Crystal record: Si3NbO8 (Cmmm)

Si3NbO8 was modelled from Hf3ZrO8 (Cmmm; itself made from HfO2 by substitution) by replacing Zr by Nb, then replacing Hf by Si.

Method
VASP relaxed the cell in PBEsol, with PBE PAW potentials (O, Si, Nb_sv), a 520 eV cutoff, Gaussian smearing of 0.1 eV. A copy was also relaxed with the machine-learned potential MACE-MPA-0, r2SCAN (our DFT code) and LDA (our DFT code).

Computing times, on virtual CPUs of a shared Intel Xeon server
Method | k-points | One run
PBEsol (VASP) | 6×6×9 | not given
LDA (our DFT code) | 6×6×9 | 37 s on 1 CPU
r2SCAN (our DFT code) | 6×6×9 | 2.3 min on 1 CPU
MGGAC (VASP) | 6×6×9 | not given
HSE06 (our DFT code) | 6×6×9 | 4.5 min on 16 CPUs
MACE-MPA-0 | n/a | 1.2 s on 1 CPU
PBEsol+DMFT (w2dynamics) | 12×6×6 | not given
One run is the wall time to compute the 12-atom cell from scratch, at fixed geometry with those k-points, plus any analysis of its bands, orbitals and charges, which differs between methods. DMFT's k-points and times are for primitive cells, which can have fewer atoms, and one run covers its bands and all the iterations of its loop.

The cell's proportions changed by 43% as it relaxed. A machine-learned potential finds that this structure, once disturbed, distorts and gains at least 482 meV per atom. The density of states is a broadened average over interpolated bands, and can be 20% or more from the value at the Fermi level itself.

Structure
data_Si3NbO8
_symmetry_space_group_name_H-M 'Cmmm'
_symmetry_Int_Tables_number 65
_cell_length_a 7.896
_cell_length_b 9.677
_cell_length_c 2.753
_cell_angle_alpha 90
_cell_angle_beta 90
_cell_angle_gamma 90
loop_
_atom_site_label
_atom_site_fract_x
_atom_site_fract_y
_atom_site_fract_z
O1 0.247 0.1303 0.5
O2 0 0.1551 0
O3 0 0.3877 0
Nb1 0 0 0.5
Si1 0.25 0.25 0
Si2 0 0.5 0.5

Properties
Property | PBEsol | MACE-MPA-0 | r2SCAN | LDA
Formation energy (eV/atom) | −2.054 | −2.003 | −2.044 | −2.319
Volume per atom (Å³) | 8.76 | 9.19 | 9.32 | 8.51
Density of states within 0.4 eV of E_F (states/eV per atom) | 0.11 | n/a | 0.12 | 0.11

It has no band gap in PBEsol, and the states at the Fermi level are mainly Nb d and O p. It has none in HSE06 either. Dynamical mean-field theory (PBEsol+DMFT in w2dynamics; U = 3.1 eV and J = 0.48 eV on Nb d; a static U of 8 eV on O p) describes the paramagnet at 600 K. Such results depend on U and J, and some true Mott insulators stay metals. The paramagnet is a Fermi liquid. It has a mass enhancement of 1.2 and no large unscreened d moment.

Stability
At 0 K, MACE-MPA-0 finds it unstable, with imaginary vibration at the zone centre (down to 364i cm⁻¹).